Relaxed structures: MnPd4Zn3

In MnPd4Zn3, a fraction x of the Pd atoms was replaced by Pt. Every composition used one cell of 8 atoms with 4 of these sites, and the atoms and the lattice relaxed.

MnPd4Zn3 (Pmmm), spin-polarized, relaxed in PBEsol:
{"group": "Pmmm", "cell": {"a": 3.41, "b": 4.038, "c": 8.055}, "sites": [["Mn", "1a", 0, 0, 0], ["Pd", "1f", 0.5, 0.5, 0], ["Pd", "1h", 0.5, 0.5, 0.5], ["Pd", "2s", 0.5, 0, 0.2517], ["Zn", "1c", 0, 0, 0.5], ["Zn", "2r", 0, 0.5, 0.2486]]}

MnPd4Zn3 (Pmmm), spin-polarized, relaxed in r2SCAN+rVV10:
{"group": "Pmmm", "cell": {"a": 3.391, "b": 4.07, "c": 8.116}, "sites": [["Mn", "1a", 0, 0, 0], ["Pd", "1f", 0.5, 0.5, 0], ["Pd", "1h", 0.5, 0.5, 0.5], ["Pd", "2s", 0.5, 0, 0.2534], ["Zn", "1c", 0, 0, 0.5], ["Zn", "2r", 0, 0.5, 0.25]]}

MnPd4Zn3 (Pmmm), spin-polarized, relaxed in HISS:
{"group": "Pmmm", "cell": {"a": 3.396, "b": 4.129, "c": 8.256}, "sites": [["Mn", "1a", 0, 0, 0], ["Pd", "1f", 0.5, 0.5, 0], ["Pd", "1h", 0.5, 0.5, 0.5], ["Pd", "2s", 0.5, 0, 0.2553], ["Zn", "1c", 0, 0, 0.5], ["Zn", "2r", 0, 0.5, 0.2515]]}

MnPd4Zn3 (Pmmm), spin-polarized, relaxed in HSE06:
{"group": "Pmmm", "cell": {"a": 3.411, "b": 4.126, "c": 8.243}, "sites": [["Mn", "1a", 0, 0, 0], ["Pd", "1f", 0.5, 0.5, 0], ["Pd", "1h", 0.5, 0.5, 0.5], ["Pd", "2s", 0.5, 0, 0.2543], ["Zn", "1c", 0, 0, 0.5], ["Zn", "2r", 0, 0.5, 0.2508]]}

MnPd3PtZn3 (Pmmm), spin-polarized, relaxed in PBEsol:
{"group": "Pmmm", "cell": {"a": 3.422, "b": 4.031, "c": 8.061}, "sites": [["Mn", "1a", 0, 0, 0], ["Pd", "1h", 0.5, 0.5, 0.5], ["Pd", "2s", 0.5, 0, 0.2521], ["Pt", "1f", 0.5, 0.5, 0], ["Zn", "1c", 0, 0, 0.5], ["Zn", "2r", 0, 0.5, 0.2489]]}

MnPd3PtZn3 (Pmmm), spin-polarized, relaxed in r2SCAN+rVV10:
{"group": "Pmmm", "cell": {"a": 3.411, "b": 4.062, "c": 8.104}, "sites": [["Mn", "1a", 0, 0, 0], ["Pd", "1h", 0.5, 0.5, 0.5], ["Pd", "2s", 0.5, 0, 0.2539], ["Pt", "1f", 0.5, 0.5, 0], ["Zn", "1c", 0, 0, 0.5], ["Zn", "2r", 0, 0.5, 0.2498]]}

MnPd2Pt2Zn3 (Pmmm), spin-polarized, relaxed in PBEsol:
{"group": "Pmmm", "cell": {"a": 3.446, "b": 4.025, "c": 8.049}, "sites": [["Mn", "1a", 0, 0, 0], ["Pd", "2s", 0.5, 0, 0.2515], ["Pt", "1f", 0.5, 0.5, 0], ["Pt", "1h", 0.5, 0.5, 0.5], ["Zn", "1c", 0, 0, 0.5], ["Zn", "2r", 0, 0.5, 0.2489]]}

MnPd2Pt2Zn3 (Pmmm), spin-polarized, relaxed in r2SCAN+rVV10:
{"group": "Pmmm", "cell": {"a": 3.432, "b": 4.055, "c": 8.098}, "sites": [["Mn", "1a", 0, 0, 0], ["Pd", "2s", 0.5, 0, 0.2531], ["Pt", "1f", 0.5, 0.5, 0], ["Pt", "1h", 0.5, 0.5, 0.5], ["Zn", "1c", 0, 0, 0.5], ["Zn", "2r", 0, 0.5, 0.2501]]}

MnPd2Pt2Zn3 (Pmmm), spin-polarized, relaxed in HISS:
{"group": "Pmmm", "cell": {"a": 3.418, "b": 4.117, "c": 8.204}, "sites": [["Mn", "1a", 0, 0, 0], ["Pd", "2s", 0.5, 0, 0.2548], ["Pt", "1f", 0.5, 0.5, 0], ["Pt", "1h", 0.5, 0.5, 0.5], ["Zn", "1c", 0, 0, 0.5], ["Zn", "2r", 0, 0.5, 0.2511]]}

MnPd2Pt2Zn3 (Pmmm), spin-polarized, relaxed in HSE06:
{"group": "Pmmm", "cell": {"a": 3.435, "b": 4.113, "c": 8.212}, "sites": [["Mn", "1a", 0, 0, 0], ["Pd", "2s", 0.5, 0, 0.254], ["Pt", "1f", 0.5, 0.5, 0], ["Pt", "1h", 0.5, 0.5, 0.5], ["Zn", "1c", 0, 0, 0.5], ["Zn", "2r", 0, 0.5, 0.2506]]}

MnPdPt3Zn3 (Pmmm), spin-polarized, relaxed in PBEsol:
{"group": "Pmmm", "cell": {"a": 3.466, "b": 4.025, "c": 8.025}, "sites": [["Mn", "1a", 0, 0, 0], ["Pd", "1h", 0.5, 0.5, 0.5], ["Pt", "1f", 0.5, 0.5, 0], ["Pt", "2s", 0.5, 0, 0.251], ["Zn", "1c", 0, 0, 0.5], ["Zn", "2r", 0, 0.5, 0.249]]}

MnPdPt3Zn3 (Pmmm), spin-polarized, relaxed in r2SCAN+rVV10:
{"group": "Pmmm", "cell": {"a": 3.456, "b": 4.051, "c": 8.069}, "sites": [["Mn", "1a", 0, 0, 0], ["Pd", "1h", 0.5, 0.5, 0.5], ["Pt", "1f", 0.5, 0.5, 0], ["Pt", "2s", 0.5, 0, 0.2528], ["Zn", "1c", 0, 0, 0.5], ["Zn", "2r", 0, 0.5, 0.25]]}

MnPt4Zn3 (Pmmm), spin-polarized, relaxed in PBEsol:
{"group": "Pmmm", "cell": {"a": 3.506, "b": 4.011, "c": 7.995}, "sites": [["Mn", "1a", 0, 0, 0], ["Pt", "1f", 0.5, 0.5, 0], ["Pt", "1h", 0.5, 0.5, 0.5], ["Pt", "2s", 0.5, 0, 0.2502], ["Zn", "1c", 0, 0, 0.5], ["Zn", "2r", 0, 0.5, 0.2486]]}

MnPt4Zn3 (Pmmm), spin-polarized, relaxed in r2SCAN+rVV10:
{"group": "Pmmm", "cell": {"a": 3.492, "b": 4.036, "c": 8.045}, "sites": [["Mn", "1a", 0, 0, 0], ["Pt", "1f", 0.5, 0.5, 0], ["Pt", "1h", 0.5, 0.5, 0.5], ["Pt", "2s", 0.5, 0, 0.2519], ["Zn", "1c", 0, 0, 0.5], ["Zn", "2r", 0, 0.5, 0.2499]]}

MnPt4Zn3 (Pmmm), spin-polarized, relaxed in HISS:
{"group": "Pmmm", "cell": {"a": 3.481, "b": 4.076, "c": 8.135}, "sites": [["Mn", "1a", 0, 0, 0], ["Pt", "1f", 0.5, 0.5, 0], ["Pt", "1h", 0.5, 0.5, 0.5], ["Pt", "2s", 0.5, 0, 0.254], ["Zn", "1c", 0, 0, 0.5], ["Zn", "2r", 0, 0.5, 0.2508]]}

MnPt4Zn3 (Pmmm), spin-polarized, relaxed in HSE06:
{"group": "Pmmm", "cell": {"a": 3.5, "b": 4.08, "c": 8.14}, "sites": [["Mn", "1a", 0, 0, 0], ["Pt", "1f", 0.5, 0.5, 0], ["Pt", "1h", 0.5, 0.5, 0.5], ["Pt", "2s", 0.5, 0, 0.2531], ["Zn", "1c", 0, 0, 0.5], ["Zn", "2r", 0, 0.5, 0.2504]]}
